Ti3S4Se2 (P-3m1)

This crystal was modelled from Sn3S4Se2 (P-3m1; itself made from SnS2 by substitution) by replacing Sn by Ge, then replacing Ge by Ti.

The geometry is from rVV10 (420 eV cutoff) under symmetry constraints.

Computing times, on virtual CPUs of a shared Intel Xeon (Granite Rapids) server
Method | k-points | One run
rVV10 | 11×11×2 | 78 s on 1 CPU
r2SCAN | 11×11×2 | 58 s on 1 CPU
One run is the wall time to compute the 9-atom cell from scratch, at fixed geometry with those k-points, plus any analysis of its bands, orbitals and charges, which differs between methods.

The density of states is a broadened average over interpolated bands, and can be 20% or more from the value at the Fermi level itself. The formation energy's elemental references include the S8 molecule. The geometry comes from the rVV10 functional, which tends to make lattice constants too large, by up to about 3%.

Method | Formation energy (eV/atom) | Volume per atom (Å³) | Density of states at E_F (states/eV per atom)
rVV10 | −1.327 | 20.60 | 0.18

It has no band gap in rVV10, and the states at the Fermi level are mainly Ti d.

The crystal is trigonal (P-3m1). Its primitive cell in extended XYZ format, in Å:
9
Lattice="3.4838 0 0 -1.7419 3.017 0 0 0 17.6394" pbc="T T T"
S 0 2.011 1.407
S 1.742 1.006 4.288
S 0 2.011 13.351
S 1.742 1.006 16.233
Se 0 2.011 7.278
Se 1.742 1.006 10.361
Ti 0 0 0
Ti 0 0 5.637
Ti 0 0 12.002